Relaxed structures: Zn2SiO4

In Zn2SiO4, one Si atom in 6 was replaced by Be or Mo. All runs used one cell of 42 atoms, in which the atoms and the lattice relaxed.

Be substituting for Si in Zn2SiO4 (I-42d), 1 in 6, spin-polarized, relaxed in HSE06:
{"group": "I-4", "cell": {"a": 6.991, "c": 19.553}, "sites": [["Be", "2c", 0, 0.5, 0.25], ["O", "8g", 0.0127, 0.3176, 0.1999], ["O", "8g", 0.0128, 0.1933, 0.0469], ["O", "8g", 0.0128, 0.3074, 0.8689], ["O", "8g", 0.013, 0.1914, 0.3806], ["O", "8g", 0.0131, 0.307, 0.5367], ["O", "8g", 0.0139, 0.1901, 0.7157], ["Si", "2a", 0, 0, 0], ["Si", "4e", 0, 0, 0.333], ["Si", "4f", 0, 0.5, 0.5837], ["Zn", "8g", 0.1558, 0.7496, 0.4584], ["Zn", "8g", 0.1576, 0.7499, 0.1249], ["Zn", "8g", 0.1629, 0.7534, 0.7921]]}

Be substituting for Si in Zn2SiO4 (I-42d), 1 in 6, spin-polarized, relaxed in PBEsol:
{"group": "I-4", "cell": {"a": 6.98, "c": 19.364}, "sites": [["Be", "2c", 0, 0.5, 0.25], ["O", "8g", 0.013, 0.1953, 0.0473], ["O", "8g", 0.0147, 0.3056, 0.8683], ["O", "8g", 0.015, 0.3052, 0.5364], ["O", "8g", 0.0151, 0.3121, 0.201], ["O", "8g", 0.0154, 0.1941, 0.3809], ["O", "8g", 0.0168, 0.1928, 0.7155], ["Si", "2a", 0, 0, 0], ["Si", "4e", 0, 0, 0.3332], ["Si", "4f", 0, 0.5, 0.5839], ["Zn", "8g", 0.154, 0.7512, 0.127], ["Zn", "8g", 0.1551, 0.7488, 0.4585], ["Zn", "8g", 0.1618, 0.7564, 0.7916]]}

Be substituting for Si in Zn2SiO4 (I-42d), 1 in 6, spin-polarized, relaxed in r2SCAN:
{"group": "I-4", "cell": {"a": 6.973, "c": 19.425}, "sites": [["Be", "2c", 0, 0.5, 0.25], ["O", "8g", 0.0125, 0.1943, 0.047], ["O", "8g", 0.0135, 0.3065, 0.8686], ["O", "8g", 0.0138, 0.3134, 0.2007], ["O", "8g", 0.0139, 0.306, 0.5367], ["O", "8g", 0.0142, 0.1931, 0.3806], ["O", "8g", 0.0154, 0.1916, 0.7154], ["Si", "2a", 0, 0, 0], ["Si", "4e", 0, 0, 0.3332], ["Si", "4f", 0, 0.5, 0.5839], ["Zn", "8g", 0.1551, 0.7491, 0.4585], ["Zn", "8g", 0.1553, 0.751, 0.1262], ["Zn", "8g", 0.1621, 0.7552, 0.7917]]}

Be substituting for Si in Zn2SiO4 (I-42d), 1 in 6, spin-polarized, relaxed in r2SCAN+rVV10:
{"group": "I-4", "cell": {"a": 6.95, "c": 19.379}, "sites": [["Be", "2c", 0, 0.5, 0.25], ["O", "8g", 0.0114, 0.1953, 0.0469], ["O", "8g", 0.0124, 0.3055, 0.8687], ["O", "8g", 0.0129, 0.3129, 0.2008], ["O", "8g", 0.0129, 0.3051, 0.5369], ["O", "8g", 0.0133, 0.1939, 0.3805], ["O", "8g", 0.0144, 0.1925, 0.7153], ["Si", "2a", 0, 0, 0], ["Si", "4e", 0, 0, 0.3332], ["Si", "4f", 0, 0.5, 0.5839], ["Zn", "8g", 0.1555, 0.7491, 0.4585], ["Zn", "8g", 0.1557, 0.7511, 0.1262], ["Zn", "8g", 0.1628, 0.7554, 0.7916]]}

Mo substituting for Si in Zn2SiO4 (I-42d), 1 in 6, spin-polarized, relaxed in HSE06:
{"group": "I-4", "cell": {"a": 7.056, "c": 19.751}, "sites": [["Mo", "2c", 0, 0.5, 0.25], ["O", "8g", 0.0159, 0.3073, 0.5329], ["O", "8g", 0.0162, 0.3116, 0.8736], ["O", "8g", 0.0162, 0.1916, 0.3785], ["O", "8g", 0.0174, 0.2786, 0.1955], ["O", "8g", 0.018, 0.1941, 0.714], ["O", "8g", 0.018, 0.1923, 0.0457], ["Si", "2a", 0, 0, 0], ["Si", "4e", 0, 0, 0.3315], ["Si", "4f", 0, 0.5, 0.5788], ["Zn", "8g", 0.1406, 0.7456, 0.7944], ["Zn", "8g", 0.1548, 0.7517, 0.4559], ["Zn", "8g", 0.1583, 0.7537, 0.1203]]}

Mo substituting for Si in Zn2SiO4 (I-42d), 1 in 6, spin-polarized, relaxed in PBEsol:
{"group": "I-4", "cell": {"a": 7.048, "c": 19.626}, "sites": [["Mo", "2c", 0, 0.5, 0.25], ["O", "8g", 0.0154, 0.3049, 0.5328], ["O", "8g", 0.0155, 0.1936, 0.3782], ["O", "8g", 0.016, 0.3096, 0.8733], ["O", "8g", 0.0179, 0.281, 0.1949], ["O", "8g", 0.0179, 0.1953, 0.715], ["O", "8g", 0.018, 0.1946, 0.0458], ["Si", "2a", 0, 0, 0], ["Si", "4e", 0, 0, 0.3311], ["Si", "4f", 0, 0.5, 0.5787], ["Zn", "8g", 0.1423, 0.7446, 0.7944], ["Zn", "8g", 0.1551, 0.752, 0.4558], ["Zn", "8g", 0.1601, 0.7528, 0.1196]]}

Mo substituting for Si in Zn2SiO4 (I-42d), 1 in 6, spin-polarized, relaxed in r2SCAN:
{"group": "I-4", "cell": {"a": 7.033, "c": 19.681}, "sites": [["Mo", "2c", 0, 0.5, 0.25], ["O", "8g", 0.0152, 0.3059, 0.5328], ["O", "8g", 0.0153, 0.1929, 0.3782], ["O", "8g", 0.0155, 0.3104, 0.8739], ["O", "8g", 0.0164, 0.2754, 0.1956], ["O", "8g", 0.0172, 0.1957, 0.7139], ["O", "8g", 0.0176, 0.1937, 0.0456], ["Si", "2a", 0, 0, 0], ["Si", "4e", 0, 0, 0.3313], ["Si", "4f", 0, 0.5, 0.5786], ["Zn", "8g", 0.1403, 0.7451, 0.7944], ["Zn", "8g", 0.1549, 0.7518, 0.4557], ["Zn", "8g", 0.1586, 0.7533, 0.1201]]}

Mo substituting for Si in Zn2SiO4 (I-42d), 1 in 6, spin-polarized, relaxed in r2SCAN+rVV10:
{"group": "I-4", "cell": {"a": 7.007, "c": 19.634}, "sites": [["Mo", "2c", 0, 0.5, 0.25], ["O", "8g", 0.0139, 0.3047, 0.5329], ["O", "8g", 0.0139, 0.1942, 0.3779], ["O", "8g", 0.014, 0.3093, 0.8742], ["O", "8g", 0.0144, 0.2732, 0.1962], ["O", "8g", 0.0157, 0.1972, 0.7136], ["O", "8g", 0.0163, 0.1948, 0.0454], ["Si", "2a", 0, 0, 0], ["Si", "4e", 0, 0, 0.3311], ["Si", "4f", 0, 0.5, 0.5784], ["Zn", "8g", 0.1406, 0.745, 0.7943], ["Zn", "8g", 0.1555, 0.7518, 0.4555], ["Zn", "8g", 0.1593, 0.7531, 0.1202]]}
